Relaxed structures: Bi4PO4I

Biaxial strain was applied to Bi4PO4I in the (001) plane. Positive strain is tensile. Indices refer to the conventional cell of the ordered crystal (C2/m). The atoms and the rest of the lattice relaxed, so that the only stress is the imposed one.

Bi4PO4I (C2/m), -0.75% biaxial strain in the (001) plane, relaxed in PBEsol (VASP):
{"group": "C2/m", "cell": {"a": 12.605, "b": 3.832, "c": 8.193, "beta": 105.28}, "sites": [["Bi", "4i", 0.1305, 0.5, 0.3711], ["Bi", "4i", 0.1637, 0.5, 0.8275], ["I", "2a", 0, 0, 0], ["O", "4i", 0.2403, 0.5, 0.117], ["O", "4i", 0.2471, 0, 0.379], ["P", "2c", 0, 0, 0.5]]}

Bi4PO4I (C2/m), +0.75% biaxial strain in the (001) plane, relaxed in PBEsol (VASP):
{"group": "C2/m", "cell": {"a": 12.796, "b": 3.89, "c": 8.096, "beta": 105.21}, "sites": [["Bi", "4i", 0.1317, 0.5, 0.371], ["Bi", "4i", 0.1643, 0.5, 0.8282], ["I", "2a", 0, 0, 0], ["O", "4i", 0.2427, 0.5, 0.1182], ["O", "4i", 0.2458, 0, 0.3782], ["P", "2c", 0, 0, 0.5]]}

Bi4PO4I (C2/m), +1.5% biaxial strain in the (001) plane, relaxed in PBEsol (VASP):
{"group": "C2/m", "cell": {"a": 12.891, "b": 3.918, "c": 8.05, "beta": 105.18}, "sites": [["Bi", "4i", 0.1323, 0.5, 0.3709], ["Bi", "4i", 0.1646, 0.5, 0.8286], ["I", "2a", 0, 0, 0], ["O", "4i", 0.2439, 0.5, 0.1189], ["O", "4i", 0.2452, 0, 0.3779], ["P", "2c", 0, 0, 0.5]]}

Bi4PO4I (C2/m), +1.5% biaxial strain in the (001) plane, other dimensions held, relaxed in PBEsol (VASP):
{"group": "C2/m", "cell": {"a": 12.891, "b": 3.918, "c": 8.153, "beta": 105.47}, "sites": [["Bi", "4i", 0.1318, 0.5, 0.3737], ["Bi", "4i", 0.1656, 0.5, 0.8294], ["I", "2a", 0, 0, 0], ["O", "4i", 0.2435, 0.5, 0.1171], ["O", "4i", 0.2456, 0, 0.3776], ["P", "2c", 0, 0, 0.5]]}
